Relaxed structures: Fe2Co3Ni2

A uniaxial stress strained Fe2Co3Ni2 along [110]. Positive strain is tensile. The atoms and the rest of the lattice relaxed, so that the only stress is the imposed one.

Fe2Co3Ni2 (I4mm), +1.2% uniaxial strain along [110], spin-polarized, relaxed in PBE:
{"group": "Fmm2", "cell": {"a": 3.481, "b": 3.55, "c": 25.304}, "sites": [["Co", "4a", 0, 0, 0.0047], ["Co", "4a", 0, 0, 0.1431], ["Co", "4a", 0, 0, 0.5724], ["Fe", "4a", 0, 0, 0.4306], ["Fe", "4a", 0, 0, 0.8541], ["Ni", "4a", 0, 0, 0.283], ["Ni", "4a", 0, 0, 0.7121]]}

Fe2Co3Ni2 (I4mm), +2.4% uniaxial strain along [110], spin-polarized, relaxed in PBE:
{"group": "Fmm2", "cell": {"a": 3.453, "b": 3.593, "c": 25.272}, "sites": [["Co", "4a", 0, 0, 0.0046], ["Co", "4a", 0, 0, 0.1431], ["Co", "4a", 0, 0, 0.5724], ["Fe", "4a", 0, 0, 0.4306], ["Fe", "4a", 0, 0, 0.8541], ["Ni", "4a", 0, 0, 0.283], ["Ni", "4a", 0, 0, 0.7121]]}

Fe2Co3Ni2 (I4mm), +3.6% uniaxial strain along [110], spin-polarized, relaxed in PBE:
{"group": "Fmm2", "cell": {"a": 3.422, "b": 3.635, "c": 25.265}, "sites": [["Co", "4a", 0, 0, 0.0046], ["Co", "4a", 0, 0, 0.1431], ["Co", "4a", 0, 0, 0.5724], ["Fe", "4a", 0, 0, 0.4306], ["Fe", "4a", 0, 0, 0.8542], ["Ni", "4a", 0, 0, 0.283], ["Ni", "4a", 0, 0, 0.7121]]}

Fe2Co3Ni2 (I4mm), +3.6% uniaxial strain along [110], other dimensions held, spin-polarized, relaxed in PBE:
{"group": "Fmm2", "cell": {"a": 3.508, "b": 3.635, "c": 25.355}, "sites": [["Co", "4a", 0, 0, 0.005], ["Co", "4a", 0, 0, 0.143], ["Co", "4a", 0, 0, 0.5724], ["Fe", "4a", 0, 0, 0.4308], ["Fe", "4a", 0, 0, 0.8541], ["Ni", "4a", 0, 0, 0.2829], ["Ni", "4a", 0, 0, 0.7118]]}
